Relaxed structures: TiVCrMn

Films of TiVCrMn with (110) faces were cut to different thicknesses. Each has the bulk's composition, and bare surfaces. The in-plane lattice was held at the bulk's, and all atoms relaxed.

TiVCrMn (F-43m), relaxed in PBEsol (Quantum ESPRESSO):
{"group": "F-43m", "cell": {"a": 5.814}, "sites": [["Cr", "4c", 0.25, 0.25, 0.25], ["Mn", "4d", 0.25, 0.25, 0.75], ["Ti", "4a", 0, 0, 0], ["V", "4b", 0, 0, 0.5]]}

The (110) surface of TiVCrMn (F-43m), 4.1 Å film, relaxed in r2SCAN (VASP):
8
Lattice="5.856 0 0 0 4.1408 0 0 0 15.055" pbc="T T F"
Ti 2.863 2.07 6.302
Cr 4.49 0 6.557
Mn 1.37 0 6.722
V 0.061 2.07 6.76
V 2.989 0 8.295
Mn 4.298 2.07 8.333
Cr 1.562 2.07 8.498
Ti 5.791 0 8.753

The (110) surface of TiVCrMn (F-43m), 4.1 Å film, relaxed in PBEsol (Quantum ESPRESSO):
8
Lattice="5.8137 0 0 0 4.1109 0 0 0 15.055" pbc="T T F"
Ti 2.861 2.055 6.308
Cr 4.466 0 6.594
Mn 1.351 0 6.723
V 0.043 2.055 6.756
V 2.95 0 8.299
Mn 4.258 2.055 8.332
Cr 1.559 2.055 8.461
Ti 5.768 0 8.747

The (110) surface of TiVCrMn (F-43m), 6.2 Å film, spin-polarized, relaxed in r2SCAN (VASP) (doubtful):
12
Lattice="5.856 0 0 0 4.1408 0 0 0 17.1099" pbc="T T F"
Ti 2.93 2.07 6.122
Cr 4.388 0 6.438
V 0 2.07 6.43
Mn 1.477 0 6.49
V 2.931 0 8.555
Ti 5.848 0 8.555
Cr 1.513 2.07 8.555
Mn 4.326 2.07 8.555
Mn 1.477 0 10.62
Cr 4.388 0 10.672
V 0 2.07 10.68
Ti 2.93 2.07 10.988

The (110) surface of TiVCrMn (F-43m), 6.2 Å film, spin-polarized, relaxed in PBEsol (Quantum ESPRESSO) (doubtful):
12
Lattice="5.8137 0 0 0 4.1109 0 0 0 17.1099" pbc="T T F"
Ti 2.898 2.055 6.404
Cr 4.382 0 6.541
Mn 1.439 0 6.619
V 0.017 2.055 6.592
V 2.906 0 8.555
Ti 5.8 0 8.555
Cr 1.463 2.055 8.555
Mn 4.337 2.055 8.555
Mn 1.439 0 10.491
V 0.017 2.055 10.518
Cr 4.382 0 10.569
Ti 2.898 2.055 10.706

The (110) surface of TiVCrMn (F-43m), 8.2 Å film, relaxed in r2SCAN (VASP):
16
Lattice="5.856 0 0 0 4.1408 0 0 0 19.1649" pbc="T T F"
Ti 2.933 2.07 6.399
Cr 4.449 0 6.484
Mn 1.458 0 6.601
V 0.025 2.07 6.649
V 2.913 0 8.479
Cr 1.447 2.07 8.52
Mn 4.372 2.07 8.512
Ti 5.827 0 8.606
Cr 4.375 0 10.645
Ti 2.899 2.07 10.559
Mn 1.444 0 10.653
V 5.841 2.07 10.686
V 2.953 0 12.515
Mn 4.386 2.07 12.564
Cr 1.521 2.07 12.681
Ti 0.005 0 12.766

The (110) surface of TiVCrMn (F-43m), 8.2 Å film, relaxed in PBEsol (Quantum ESPRESSO):
16
Lattice="5.8137 0 0 0 4.1109 0 0 0 19.1649" pbc="T T F"
Ti 2.907 2.055 6.407
Cr 4.409 0 6.548
Mn 1.442 0 6.652
V 0.018 2.055 6.654
V 2.899 0 8.49
Cr 1.442 2.055 8.528
Mn 4.345 2.055 8.517
Ti 5.794 0 8.613
Mn 1.438 0 10.648
Cr 4.349 0 10.637
Ti 2.887 2.055 10.551
V 5.806 2.055 10.674
V 2.924 0 12.511
Mn 4.348 2.055 12.513
Cr 1.502 2.055 12.617
Ti 0 0 12.758
